Relaxed structures: Hg2Mg2S3Se

The amount of Al in Hg2Mg2S3Se was varied, by putting it in place of one Hg atom (site 1 of 2) in cells of 32 and 16 atoms. In each cell the atoms and the lattice relaxed.

Hg2Mg2S3Se (P3m1), relaxed in PBE (VASP):
{"group": "P3m1", "cell": {"a": 4.198, "c": 13.6}, "sites": [["Hg", "1a", 0, 0, 0.0047], ["Hg", "1c", "2/3", "1/3", 0.747], ["Mg", "1a", 0, 0, 0.5002], ["Mg", "1b", "1/3", "2/3", 0.2456], ["S", "1a", 0, 0, 0.1961], ["S", "1a", 0, 0, 0.6818], ["S", "1c", "2/3", "1/3", 0.9379], ["Se", "1b", "1/3", "2/3", 0.4366]]}

Hg2Mg2S3Se (P3m1), relaxed in PBE+D3 (SIESTA):
{"group": "P3m1", "cell": {"a": 4.174, "c": 13.204}, "sites": [["Hg", "1a", 0, 0, 0.0001], ["Hg", "1c", "2/3", "1/3", 0.7439], ["Mg", "1a", 0, 0, 0.5026], ["Mg", "1b", "1/3", "2/3", 0.2429], ["S", "1a", 0, 0, 0.195], ["S", "1a", 0, 0, 0.6881], ["S", "1c", "2/3", "1/3", 0.9383], ["Se", "1b", "1/3", "2/3", 0.4391]]}

Al substituting for Hg (site 1 of 2) in Hg2Mg2S3Se (P3m1), 12.5% Al, relaxed in PBE (VASP):
{"group": "P3m1", "cell": {"a": 8.369, "c": 13.583}, "sites": [["Al", "1a", 0, 0, 0.7464], ["Hg", "1c", "2/3", "1/3", 0.0103], ["Hg", "3d", 0.1671, 0.3342, 0.0012], ["Hg", "3d", 0.5054, 0.0108, 0.7497], ["Mg", "1b", "1/3", "2/3", 0.2491], ["Mg", "1c", "2/3", "1/3", 0.4908], ["Mg", "3d", 0.1636, 0.3273, 0.5051], ["Mg", "3d", 0.3306, 0.1653, 0.2445], ["S", "1a", 0, 0, 0.9166], ["S", "1c", "2/3", "1/3", 0.201], ["S", "1c", "2/3", "1/3", 0.6715], ["S", "3d", 0.1503, 0.3006, 0.6886], ["S", "3d", 0.1668, 0.3335, 0.1941], ["S", "3d", 0.5015, 0.003, 0.938], ["Se", "1b", "1/3", "2/3", 0.4455], ["Se", "3d", 0.3298, 0.1649, 0.4352]]}

Al substituting for Hg (site 1 of 2) in Hg2Mg2S3Se (P3m1), 12.5% Al, relaxed in PBE+D3 (SIESTA):
{"group": "P3m1", "cell": {"a": 8.327, "c": 13.191}, "sites": [["Al", "1a", 0, 0, 0.7511], ["Hg", "1c", "2/3", "1/3", 0.0027], ["Hg", "3d", 0.1683, 0.3366, 0.9975], ["Hg", "3d", 0.5036, 0.0073, 0.7442], ["Mg", "1b", "1/3", "2/3", 0.2481], ["Mg", "1c", "2/3", "1/3", 0.4919], ["Mg", "3d", 0.1634, 0.3268, 0.5072], ["Mg", "3d", 0.3315, 0.1657, 0.2408], ["S", "1a", 0, 0, 0.9265], ["S", "1c", "2/3", "1/3", 0.198], ["S", "1c", "2/3", "1/3", 0.6763], ["S", "3d", 0.1527, 0.3055, 0.6948], ["S", "3d", 0.1672, 0.3344, 0.1932], ["S", "3d", 0.5011, 0.0023, 0.9379], ["Se", "1b", "1/3", "2/3", 0.4494], ["Se", "3d", 0.3298, 0.1649, 0.4365]]}

Al substituting for Hg (site 1 of 2) in Hg2Mg2S3Se (P3m1), 25% Al, relaxed in PBE (VASP):
16
Lattice="4.1765 0 0 -2.0882 3.6169 0 0 0 26.8745" pbc="T T T"
Hg 0 0 0.122
S 0 0 2.761
Mg 0 2.411 3.405
Se 0 2.411 6.037
Mg 0 0 6.878
S 0 0 9.408
Al 2.088 1.206 9.993
S 2.088 1.206 12.258
Hg 0 0 13.337
S 0 0 15.921
Mg 0 2.411 16.638
Se 0 2.411 19.221
Mg 0 0 20.125
S 0 0 22.583
Hg 2.088 1.206 23.494
S 2.088 1.206 26.095

Al substituting for Hg (site 1 of 2) in Hg2Mg2S3Se (P3m1), 25% Al, relaxed in PBE+D3 (SIESTA):
16
Lattice="4.1687 0 0 -2.0844 3.6102 0 0 0 26.0692" pbc="T T T"
Hg 0 0 0.045
S 0 0 2.642
Mg 0 2.407 3.247
Se 0 2.407 5.861
Mg 0 0 6.676
S 0 0 9.19
Al 2.084 1.203 9.686
S 2.084 1.203 11.994
Hg 0 0 12.878
S 0 0 15.436
Mg 0 2.407 16.109
Se 0 2.407 18.684
Mg 0 0 19.553
S 0 0 21.993
Hg 2.084 1.203 22.735
S 2.084 1.203 25.309
